Monoclinic Ta4Al3Si3 from first principles

This crystal was derived from Ta2Al3 (C2/m) by making a 2 + 2 superlattice of Al and Si (010) planes ({001} on the underlying tetragonal axes).

Method
We optimised the atoms and lattice with plane-wave r2SCAN in VASP, keeping the symmetry. For comparison we relaxed it with the machine-learned potential PET-OMat-S.

Computing times, on virtual CPUs of a shared Intel Xeon server
Method | k-points | One run
r2SCAN (VASP) | 5×5×4 | not given
r2SCAN (GPAW) | 5×5×4 | 6.9 min on 8 CPUs
mTASK (VASP) | 5×5×4 | not given
PET-OMat-S | n/a | under 1 s on 1 CPU
One run is the wall time to compute the 20-atom cell from scratch, at fixed geometry with those k-points, plus any analysis of its bands, orbitals and charges, which differs between methods.

The density of states is a broadened average over interpolated bands, and can be 20% or more from the value at the Fermi level itself.

Properties
Property | r2SCAN | PET-OMat-S
Formation energy (eV/atom) | −0.285 | −0.282
Volume per atom (Å³) | 15.63 | 15.84
Bulk modulus (GPa) | n/a | 152
Density of states within 0.4 eV of E_F (states/eV per atom) | 0.38 | n/a

It has no band gap in r2SCAN, and the states at the Fermi level are mainly Ta d.

Stability
At 0 K, PET-OMat-S finds no imaginary vibration in a supercell of 80 atoms.

Structure
The crystal is monoclinic, P2/c (No. 13), with a = 6.214 Å, b = 7.422 Å, c = 9.164 Å, β = 132.3°. Its sites are Si 2e (0, 0.133, 1/4), 4g (0.388, 0.126, 0.046); Al 2e (0, 0.620, 1/4), 4g (0.399, 0.626, 0.059); Ta 4g (0.197, 0.110, 0.674), 4g (0.199, 0.360, 0.166).